Tetragonal Ga6As4BiSb from first principles

Ga6As4BiSb was modelled from Ga3P2Bi (I-4m2; itself made from GaP by substitution) by replacing P by As, then making a 1 + 1 superlattice of Bi and Sb (100) planes ({110} on the underlying cubic axes).

VASP relaxed the cell in PBE, with PBE PAW potentials (Ga_d, As, Sb, Bi_d), a 450 eV cutoff, Gaussian smearing of 0.02 eV. A copy was also relaxed with the machine-learned potential MACE-MPA-0.

Computing times, on virtual CPUs of a shared server
Method | k-points | One run
PBE (VASP) | 6×6×2 | not given
r2SCAN+D3(BJ) (GPAW) | 6×6×2 | 12 min on 6 CPUs
MACE-MPA-0 | n/a | under 1 s on 1 CPU
One run is the wall time to compute the 12-atom cell from scratch, at fixed geometry with those k-points, plus any analysis of its bands, orbitals and charges, which differs between methods.

data_Ga6As4BiSb
_symmetry_space_group_name_H-M 'P-4m2'
_symmetry_Int_Tables_number 115
_cell_length_a 4.206
_cell_length_b 4.206
_cell_length_c 17.824
_cell_angle_alpha 90
_cell_angle_beta 90
_cell_angle_gamma 90
loop_
_atom_site_label
_atom_site_fract_x
_atom_site_fract_y
_atom_site_fract_z
As1 0 0 0.3254
As2 0.5 0.5 0.1685
Ga1 0 0.5 0.2468
Ga2 0.5 0 0.09
Ga3 0.5 0 0.404
Sb1 0 0 0
Bi1 0.5 0.5 0.5

At 0 K, MACE-MPA-0 finds no imaginary vibration in a supercell of 48 atoms.

Property | PBE | MACE-MPA-0
Formation energy (eV/atom) | −0.215 | −0.232
Volume per atom (Å³) | 26.28 | 26.15
Bulk modulus (GPa) | n/a | 51

It has no band gap in PBE.